Relaxed structures: HfZrO4

Hydrostatic pressure was applied to HfZrO4. The atoms and the lattice relaxed at each pressure.

HfZrO4 (Cmmm), relaxed in LDA (Quantum ESPRESSO):
{"group": "Cmmm", "cell": {"a": 6.758, "b": 6.77, "c": 3.193}, "sites": [["Hf", "2a", 0, 0, 0], ["O", "4g", 0.1967, 0.5, 0], ["O", "4j", 0, 0.1926, 0.5], ["Zr", "2c", 0, 0.5, 0.5]]}

HfZrO4 (Cmmm), at 4 GPa, relaxed in PBEsol (VASP):
{"group": "Cmmm", "cell": {"a": 6.779, "b": 6.792, "c": 3.209}, "sites": [["Hf", "2a", 0, 0, 0], ["O", "4g", 0.1964, 0.5, 0], ["O", "4j", 0, 0.1933, 0.5], ["Zr", "2c", 0, 0.5, 0.5]]}

HfZrO4 (Cmmm), at 4 GPa, relaxed in LDA (Quantum ESPRESSO):
{"group": "Cmmm", "cell": {"a": 6.713, "b": 6.724, "c": 3.183}, "sites": [["Hf", "2a", 0, 0, 0], ["O", "4g", 0.1968, 0.5, 0], ["O", "4j", 0, 0.1928, 0.5], ["Zr", "2c", 0, 0.5, 0.5]]}

HfZrO4 (Cmmm), at 8 GPa, relaxed in PBEsol (VASP):
{"group": "Cmmm", "cell": {"a": 6.735, "b": 6.747, "c": 3.199}, "sites": [["Hf", "2a", 0, 0, 0], ["O", "4g", 0.1964, 0.5, 0], ["O", "4j", 0, 0.1935, 0.5], ["Zr", "2c", 0, 0.5, 0.5]]}

HfZrO4 (Cmmm), at 8 GPa, relaxed in LDA (Quantum ESPRESSO):
{"group": "Cmmm", "cell": {"a": 6.672, "b": 6.681, "c": 3.173}, "sites": [["Hf", "2a", 0, 0, 0], ["O", "4g", 0.1969, 0.5, 0], ["O", "4j", 0, 0.1929, 0.5], ["Zr", "2c", 0, 0.5, 0.5]]}

HfZrO4 (Cmmm), at 12 GPa, relaxed in PBEsol (VASP):
{"group": "Cmmm", "cell": {"a": 6.693, "b": 6.704, "c": 3.189}, "sites": [["Hf", "2a", 0, 0, 0], ["O", "4g", 0.1965, 0.5, 0], ["O", "4j", 0, 0.1936, 0.5], ["Zr", "2c", 0, 0.5, 0.5]]}

HfZrO4 (Cmmm), at 12 GPa, relaxed in LDA (Quantum ESPRESSO):
{"group": "Cmmm", "cell": {"a": 6.633, "b": 6.641, "c": 3.164}, "sites": [["Hf", "2a", 0, 0, 0], ["O", "4g", 0.1969, 0.5, 0], ["O", "4j", 0, 0.193, 0.5], ["Zr", "2c", 0, 0.5, 0.5]]}
